Relaxed structures: Ti2Cr2CN3

One point defect at a time was put into Ti2Cr2CN3: C-on-N antisite (next to 6 Ti); Cr-on-Ti antisite; Cr vacancy. The perfect cell has 32 atoms. Its lattice was held, and the atoms relaxed.

Ti2Cr2CN3 (R-3m), spin-polarized, relaxed in r2SCAN:
{"group": "R-3m", "cell": {"a": 2.989, "c": 28.838}, "sites": [["C", "3b", 0, 0, 0.5], ["Cr", "6c", 0, 0, 0.1267], ["N", "3a", 0, 0, 0], ["N", "6c", 0, 0, 0.2503], ["Ti", "6c", 0, 0, 0.3763]]}

Ti2Cr2CN3 (R-3m), spin-polarized, relaxed in r2SCAN+rVV10:
{"group": "R-3m", "cell": {"a": 2.983, "c": 28.755}, "sites": [["C", "3b", 0, 0, 0.5], ["Cr", "6c", 0, 0, 0.1267], ["N", "3a", 0, 0, 0], ["N", "6c", 0, 0, 0.2501], ["Ti", "6c", 0, 0, 0.3763]]}

A neutral C-on-N antisite (next to 6 Ti) in Ti2Cr2CN3 (R-3m), 32-atom cell, spin-polarized, relaxed in r2SCAN:
{"group": "R-3m", "cell": {"a": 5.978, "c": 28.838}, "sites": [["C", "3a", 0, 0, 0], ["C", "3b", 0, 0, 0.5], ["C", "9d", 0, 0.5, 0.5], ["Cr", "6c", 0, 0, 0.1265], ["Cr", "18h", 0.0014, 0.5007, 0.8731], ["N", "6c", 0, 0, 0.2493], ["N", "9e", 0, 0.5, 0], ["N", "18h", 0.0012, 0.5006, 0.2499], ["Ti", "6c", 0, 0, 0.3766], ["Ti", "18h", 0.0017, 0.5009, 0.6238]]}

A neutral C-on-N antisite (next to 6 Ti) in Ti2Cr2CN3 (R-3m), 32-atom cell, spin-polarized, relaxed in PBEsol:
{"group": "R-3m", "cell": {"a": 5.886, "c": 28.207}, "sites": [["C", "3a", 0, 0, 0], ["C", "3b", 0, 0, 0.5], ["C", "9d", 0, 0.5, 0.5], ["Cr", "6c", 0, 0, 0.1286], ["Cr", "18h", 0, 0.5, 0.128], ["N", "6c", 0, 0, 0.2469], ["N", "9e", 0, 0.5, 0], ["N", "18h", 0.0008, 0.5004, 0.2473], ["Ti", "6c", 0, 0, 0.3766], ["Ti", "18h", 0.0013, 0.5006, 0.6234]]}

A neutral C-on-N antisite (next to 6 Ti) in Ti2Cr2CN3 (R-3m), 32-atom cell, spin-polarized, relaxed in r2SCAN+rVV10:
{"group": "R-3m", "cell": {"a": 5.965, "c": 28.755}, "sites": [["C", "3a", 0, 0, 0], ["C", "3b", 0, 0, 0.5], ["C", "9d", 0, 0.5, 0.5], ["Cr", "6c", 0, 0, 0.1265], ["Cr", "18h", 0.0013, 0.5006, 0.8731], ["N", "6c", 0, 0, 0.2491], ["N", "9e", 0, 0.5, 0], ["N", "18h", 0.0012, 0.5006, 0.2497], ["Ti", "6c", 0, 0, 0.3766], ["Ti", "18h", 0.0016, 0.5008, 0.6238]]}

A neutral Cr-on-Ti antisite in Ti2Cr2CN3 (R-3m), 32-atom cell, spin-polarized, relaxed in r2SCAN:
{"group": "R3m", "cell": {"a": 5.978, "c": 28.838}, "sites": [["C", "3a", 0, 0, 0.5004], ["C", "9b", 0.1675, 0.3351, 0.8334], ["Cr", "3a", 0, 0, 0.1285], ["Cr", "3a", 0, 0, 0.3736], ["Cr", "3a", 0, 0, 0.8732], ["Cr", "9b", 0.1667, 0.3334, 0.4597], ["Cr", "9b", 0.1673, 0.3347, 0.2069], ["N", "3a", 0, 0, 0.0002], ["N", "3a", 0, 0, 0.2507], ["N", "3a", 0, 0, 0.7502], ["N", "9b", 0.1669, 0.3339, 0.5837], ["N", "9b", 0.1674, 0.3348, 0.3332], ["N", "9b", 0.1689, 0.3378, 0.0825], ["Ti", "3a", 0, 0, 0.6225], ["Ti", "9b", 0.1667, 0.3335, 0.9573], ["Ti", "9b", 0.1678, 0.3356, 0.7102]]}

A neutral Cr-on-Ti antisite in Ti2Cr2CN3 (R-3m), 32-atom cell, spin-polarized, relaxed in PBEsol:
{"group": "R3m", "cell": {"a": 5.886, "c": 28.207}, "sites": [["C", "3a", 0, 0, 0.9979], ["C", "9b", 0.168, 0.3361, 0.3338], ["Cr", "3a", 0, 0, 0.1311], ["Cr", "3a", 0, 0, 0.3677], ["Cr", "3a", 0, 0, 0.6243], ["Cr", "9b", 0.1692, 0.3384, 0.9628], ["Cr", "9b", 0.1731, 0.3461, 0.7068], ["N", "3a", 0, 0, 0.2515], ["N", "3a", 0, 0, 0.4995], ["N", "3a", 0, 0, 0.7463], ["N", "9b", 0.0061, 0.503, 0.4996], ["N", "9b", 0.0103, 0.5051, 0.749], ["N", "9b", 0.1672, 0.3344, 0.5853], ["Ti", "3a", 0, 0, 0.8775], ["Ti", "9b", 0.0027, 0.5014, 0.1225], ["Ti", "9b", 0.0051, 0.5025, 0.875]]}

A neutral Cr-on-Ti antisite in Ti2Cr2CN3 (R-3m), 32-atom cell, spin-polarized, relaxed in r2SCAN+rVV10:
{"group": "R3m", "cell": {"a": 5.965, "c": 28.755}, "sites": [["C", "3a", 0, 0, 0.4996], ["C", "9b", 0.0018, 0.5009, 0.5], ["Cr", "3a", 0, 0, 0.1268], ["Cr", "3a", 0, 0, 0.6263], ["Cr", "3a", 0, 0, 0.8716], ["Cr", "9b", 0.0012, 0.5006, 0.1264], ["Cr", "9b", 0.1667, 0.3333, 0.2069], ["N", "3a", 0, 0, 0.2496], ["N", "3a", 0, 0, 0.7495], ["N", "3a", 0, 0, 0.9997], ["N", "9b", 0.0006, 0.5003, 0.7498], ["N", "9b", 0.0015, 0.5007, 0.0001], ["N", "9b", 0.0048, 0.5024, 0.2507], ["Ti", "3a", 0, 0, 0.3775], ["Ti", "9b", 0, 0.5, 0.376], ["Ti", "9b", 0.0022, 0.5011, 0.6232]]}

A neutral Cr vacancy in Ti2Cr2CN3 (R-3m), 32-atom cell, spin-polarized, relaxed in r2SCAN:
{"group": "R3m", "cell": {"a": 5.978, "c": 28.838}, "sites": [["C", "3a", 0, 0, 0.0001], ["C", "9b", 0.0128, 0.5064, 0.0009], ["Cr", "3a", 0, 0, 0.3694], ["Cr", "9b", 0.0071, 0.5036, 0.3712], ["Cr", "9b", 0.1684, 0.3368, 0.9606], ["N", "3a", 0, 0, 0.2514], ["N", "3a", 0, 0, 0.5006], ["N", "3a", 0, 0, 0.7493], ["N", "9b", 0.0005, 0.5003, 0.7506], ["N", "9b", 0.168, 0.336, 0.8333], ["N", "9b", 0.1726, 0.3453, 0.5816], ["Ti", "3a", 0, 0, 0.1235], ["Ti", "3a", 0, 0, 0.8762], ["Ti", "9b", 0.0018, 0.5009, 0.1233], ["Ti", "9b", 0.1703, 0.3407, 0.2123]]}

A neutral Cr vacancy in Ti2Cr2CN3 (R-3m), 32-atom cell, spin-polarized, relaxed in PBEsol (doubtful):
{"group": "R3m", "cell": {"a": 5.886, "c": 28.207}, "sites": [["C", "3a", 0, 0, 0.4991], ["C", "9b", 0.0002, 0.5001, 0.5009], ["Cr", "3a", 0, 0, 0.1263], ["Cr", "9b", 0.0009, 0.5005, 0.87], ["Cr", "9b", 0.171, 0.342, 0.4651], ["N", "3a", 0, 0, 0.2468], ["N", "3a", 0, 0, 0.7527], ["N", "3a", 0, 0, 0.9994], ["N", "9b", 0.0003, 0.5002, 0.7521], ["N", "9b", 0.0039, 0.502, 0.9997], ["N", "9b", 0.0117, 0.5058, 0.249], ["Ti", "3a", 0, 0, 0.3779], ["Ti", "3a", 0, 0, 0.6231], ["Ti", "9b", 0.0067, 0.5034, 0.621], ["Ti", "9b", 0.1674, 0.3348, 0.7097]]}

A neutral Cr vacancy in Ti2Cr2CN3 (R-3m), 32-atom cell, spin-polarized, relaxed in r2SCAN+rVV10:
{"group": "R3m", "cell": {"a": 5.965, "c": 28.755}, "sites": [["C", "3a", 0, 0, 0.9999], ["C", "9b", 0.1727, 0.3455, 0.3326], ["Cr", "3a", 0, 0, 0.6306], ["Cr", "9b", 0.0034, 0.5017, 0.3727], ["Cr", "9b", 0.1703, 0.3405, 0.9619], ["N", "3a", 0, 0, 0.2509], ["N", "3a", 0, 0, 0.4994], ["N", "3a", 0, 0, 0.7486], ["N", "9b", 0.0027, 0.5013, 0.5], ["N", "9b", 0.0116, 0.5058, 0.7515], ["N", "9b", 0.1669, 0.3339, 0.583], ["Ti", "3a", 0, 0, 0.1238], ["Ti", "3a", 0, 0, 0.8765], ["Ti", "9b", 0.0073, 0.5036, 0.121], ["Ti", "9b", 0.1675, 0.3351, 0.21]]}
